Relaxed structures: La2GeSi

One point defect at a time was put into La2GeSi: La vacancy (15-fold site); La vacancy (7-fold site). The perfect cell has 32 atoms. Its lattice was held, and the atoms relaxed.

La2GeSi (Amm2), relaxed in PBE (GPAW):
{"group": "Amm2", "cell": {"a": 4.066, "b": 4.598, "c": 11.324}, "sites": [["Ge", "2b", 0.5, 0, 0.5727], ["La", "2a", 0, 0, 0.1401], ["La", "2b", 0.5, 0, 0.8609], ["Si", "2a", 0, 0, 0.4264]]}

A neutral La vacancy (15-fold site) in La2GeSi (Amm2), 32-atom cell, relaxed in PBE (GPAW):
{"group": "Cmm2", "cell": {"a": 9.196, "b": 16.265, "c": 11.324}, "sites": [["Ge", "4e", 0, 0.1257, 0.4229], ["Ge", "4e", 0, 0.3757, 0.4303], ["Ge", "8f", 0.2493, 0.125, 0.9307], ["La", "2b", 0, 0.5, 0.8625], ["La", "4c", 0.25, 0.25, 0.36], ["La", "4d", 0.249, 0.5, 0.3577], ["La", "4e", 0, 0.1213, 0.1291], ["La", "4e", 0, 0.2513, 0.8594], ["La", "4e", 0, 0.3741, 0.142], ["La", "8f", 0.2452, 0.1237, 0.6423], ["Si", "2a", 0, 0, 0.5604], ["Si", "2b", 0, 0.5, 0.5767], ["Si", "4c", 0.25, 0.25, 0.0742], ["Si", "4d", 0.2435, 0.5, 0.0749], ["Si", "4e", 0, 0.251, 0.5736]]}

A neutral La vacancy (7-fold site) in La2GeSi (Amm2), 32-atom cell, relaxed in PBE (GPAW):
{"group": "Cmm2", "cell": {"a": 9.196, "b": 16.265, "c": 11.324}, "sites": [["Ge", "2a", 0, 0, 0.4246], ["Ge", "2b", 0, 0.5, 0.4369], ["Ge", "4c", 0.25, 0.25, 0.9252], ["Ge", "4d", 0.2457, 0, 0.9292], ["Ge", "4e", 0, 0.2491, 0.4276], ["La", "2a", 0, 0, 0.1369], ["La", "4c", 0.25, 0.25, 0.6387], ["La", "4d", 0.2492, 0, 0.6414], ["La", "4e", 0, 0.1255, 0.8571], ["La", "4e", 0, 0.2487, 0.1399], ["La", "4e", 0, 0.379, 0.8711], ["La", "8f", 0.2458, 0.3761, 0.3567], ["Si", "4e", 0, 0.1244, 0.5711], ["Si", "4e", 0, 0.3748, 0.5774], ["Si", "8f", 0.2481, 0.1266, 0.0695]]}
